Relaxed structures: In2GaN3

In In2GaN3, one In atom in 12 (site 4 of 4) was replaced by Cd, Sn or Pb. All runs used one cell of 36 atoms, in which the atoms and the lattice relaxed.

Cd substituting for In (site 4 of 4) in In2GaN3 (P3m1), 1 in 12, relaxed in PBEsol (VASP):
{"group": "P31m", "cell": {"a": 5.906, "c": 16.836}, "sites": [["Cd", "1a", 0, 0, 0.172], ["Ga", "3c", 0, 0.3326, 0.6605], ["Ga", "3c", 0, 0.3342, 0.3362], ["In", "1a", 0, 0, 0.499], ["In", "1a", 0, 0, 0.8245], ["In", "2b", "1/3", "2/3", 0.1739], ["In", "2b", "1/3", "2/3", 0.4999], ["In", "2b", "1/3", "2/3", 0.8229], ["In", "3c", 0, 0.3337, 0.9982], ["N", "1a", 0, 0, 0.0414], ["N", "1a", 0, 0, 0.3699], ["N", "1a", 0, 0, 0.6949], ["N", "2b", "1/3", "2/3", 0.0464], ["N", "2b", "1/3", "2/3", 0.3711], ["N", "2b", "1/3", "2/3", 0.6939], ["N", "3c", 0, 0.3326, 0.5462], ["N", "3c", 0, 0.335, 0.8705], ["N", "3c", 0, 0.3416, 0.2225]]}

Sn substituting for In (site 4 of 4) in In2GaN3 (P3m1), 1 in 12, relaxed in PBEsol (VASP):
{"group": "P31m", "cell": {"a": 5.917, "c": 16.79}, "sites": [["Ga", "3c", 0, 0.3319, 0.3376], ["Ga", "3c", 0, 0.3339, 0.6604], ["In", "1a", 0, 0, 0.5005], ["In", "1a", 0, 0, 0.8227], ["In", "2b", "1/3", "2/3", 0.1732], ["In", "2b", "1/3", "2/3", 0.4994], ["In", "2b", "1/3", "2/3", 0.8238], ["In", "3c", 0, 0.3338, 0.9983], ["N", "1a", 0, 0, 0.0511], ["N", "1a", 0, 0, 0.3694], ["N", "1a", 0, 0, 0.6931], ["N", "2b", "1/3", "2/3", 0.0465], ["N", "2b", "1/3", "2/3", 0.3679], ["N", "2b", "1/3", "2/3", 0.6939], ["N", "3c", 0, 0.3248, 0.2203], ["N", "3c", 0, 0.3321, 0.8713], ["N", "3c", 0, 0.3341, 0.545], ["Sn", "1a", 0, 0, 0.1749]]}

Pb substituting for In (site 4 of 4) in In2GaN3 (P3m1), 1 in 12, relaxed in PBEsol (VASP):
{"group": "P31m", "cell": {"a": 5.931, "c": 16.858}, "sites": [["Ga", "3c", 0, 0.3328, 0.6605], ["Ga", "3c", 0, 0.3346, 0.3389], ["In", "1a", 0, 0, 0.5003], ["In", "1a", 0, 0, 0.8234], ["In", "2b", "1/3", "2/3", 0.1731], ["In", "2b", "1/3", "2/3", 0.5011], ["In", "2b", "1/3", "2/3", 0.8223], ["In", "3c", 0, 0.3376, 0.9966], ["N", "1a", 0, 0, 0.0415], ["N", "1a", 0, 0, 0.3698], ["N", "1a", 0, 0, 0.694], ["N", "2b", "1/3", "2/3", 0.0461], ["N", "2b", "1/3", "2/3", 0.371], ["N", "2b", "1/3", "2/3", 0.6933], ["N", "3c", 0, 0.3327, 0.5458], ["N", "3c", 0, 0.3342, 0.8697], ["N", "3c", 0, 0.3402, 0.2231], ["Pb", "1a", 0, 0, 0.1734]]}
